Relaxed structures: HfMo3N4

In HfMo3N4, every Hf atom was replaced by Zr or Nb. Each began in the structure of HfMo3N4, and the atoms and the lattice relaxed within its symmetry.

NbMo3N4 (P-3m1), held on the lattice of HfMo3N4, relaxed in PBEsol (Quantum ESPRESSO):
{"group": "P-3m1", "cell": {"a": 2.874, "c": 11.399}, "sites": [["Mo", "1b", 0, 0, 0.5], ["Mo", "2c", 0, 0, 0.2527], ["N", "2d", "1/3", "2/3", 0.3762], ["N", "2d", "1/3", "2/3", 0.8709], ["Nb", "1a", 0, 0, 0]]}
